Trigonal Cu3Bi from first principles

Cu3Bi was built from Cu3Sn (P63/mmc) by replacing Sn by Bi, then relaxing it anew from a structure of space group R-3m.

r2SCAN: meta-GGA DFT (VASP), gave the structure
PBEsol: plane-wave DFT (VASP), relaxed for itself
PET-OMAD-S: machine-learned potential, relaxed for itself

Computing times, on virtual CPUs of a shared Intel Xeon server
Method | k-points | One run
r2SCAN (VASP) | 7×7×7 | not given
r2SCAN (GPAW) | 7×7×7 | 12 min on 8 CPUs
PBEsol (VASP) | 7×7×7 | not given
OFR2 (VASP) | 7×7×7 | not given
PET-OMAD-S | n/a | under 1 s on 1 CPU
One run is the wall time to compute the 12-atom cell from scratch, at fixed geometry with those k-points, plus any analysis of its bands, orbitals and charges, which differs between methods.

The density of states is a broadened average over interpolated bands, and can be 20% or more from the value at the Fermi level itself.

data_Cu3Bi
_symmetry_space_group_name_H-M 'R-3m'
_symmetry_Int_Tables_number 166
_cell_length_a 5.123
_cell_length_b 5.123
_cell_length_c 24.931
_cell_angle_alpha 90
_cell_angle_beta 90
_cell_angle_gamma 120
loop_
_atom_site_label
_atom_site_fract_x
_atom_site_fract_y
_atom_site_fract_z
Cu1 0 0 0
Cu2 0 0 0.1676
Cu3 0.3317 0.1659 0.0849
Bi1 0 0 0.5
Bi2 0 0 0.3614

Property | Method and value
Formation energy (eV/atom) | r2SCAN gives 0.183, PBEsol gives 0.122, PET-OMAD-S gives 0.115
Volume per atom (Å³) | r2SCAN gives 15.74, PBEsol gives 15.43, PET-OMAD-S gives 15.37
Density of states within 0.4 eV of E_F (states/eV per atom) | r2SCAN gives 0.32, PBEsol gives 0.33

It has no band gap in r2SCAN, and the states at the Fermi level are mainly Cu d and Bi p.

At 0 K, PET-OMAD-S finds almost no stiffness against one strain. In r2SCAN it is unstable against its elements.